Crystal record: Pb3ZrPtO7 (I4mm)

The starting structure is that of Ba3Zr2S7 (I4/mmm), with Ba replaced by Pb and S replaced by O and half of the Zr replaced by Pt in one ordered arrangement.

We optimised the atoms and lattice with plane-wave PBEsol in VASP, keeping the symmetry. We then ran r2SCAN (VASP) on the result. For comparison we relaxed it with the machine-learned potential SevenNet-0.

Computing times, on virtual CPUs of a shared server
Method | k-points | One run
PBEsol (VASP) | 8×8×8 | 3 min on 6 CPUs
r2SCAN (VASP) | 8×8×8 | 3.3 min on 16 CPUs
SevenNet-0 | n/a | under 1 s on 1 CPU
One run is the wall time to compute the 12-atom cell from scratch, at fixed geometry with those k-points, plus any analysis of its bands, orbitals and charges, which differs between methods.

A machine-learned potential finds that this structure, once disturbed, distorts and gains at least 45 meV per atom. The density of states is a broadened average over interpolated bands, and can be 20% or more from the value at the Fermi level itself. The orbitals' densities at the program's own Fermi level add up to more than the PBEsol density of states. Two such values in three are over 10% too low, and some by half.

Method | Formation energy (eV/atom) | Volume per atom (Å³) | Density of states within 0.4 eV of E_F (states/eV per atom)
PBEsol | −1.517 | 14.38 | 0.14
SevenNet-0 | −1.463 | 15.21 | n/a
r2SCAN | n/a | n/a | 0.09

It has no band gap in PBEsol, and the states at the Fermi level are mainly Pt d and O p.

At 0 K, SevenNet-0 finds it unstable, with imaginary vibration at the zone centre (down to 130i cm⁻¹).

The crystal is tetragonal, I4mm (No. 107), with a = 4.029 Å, c = 21.263 Å. Its sites are O 4b (0, 1/2, 0.3939), 2a (0, 0, 0.5037), 2a (0, 0, 0.6950), 4b (0, 1/2, 0.0850), 2a (0, 0, 0.3013); Zr 2a (0, 0, 0.4085); Pt 2a (0, 0, 0.6012); Pb 2a (0, 0, 0.8182), 2a (0, 0, 0.1991), 2a (0, 0, 0.0155).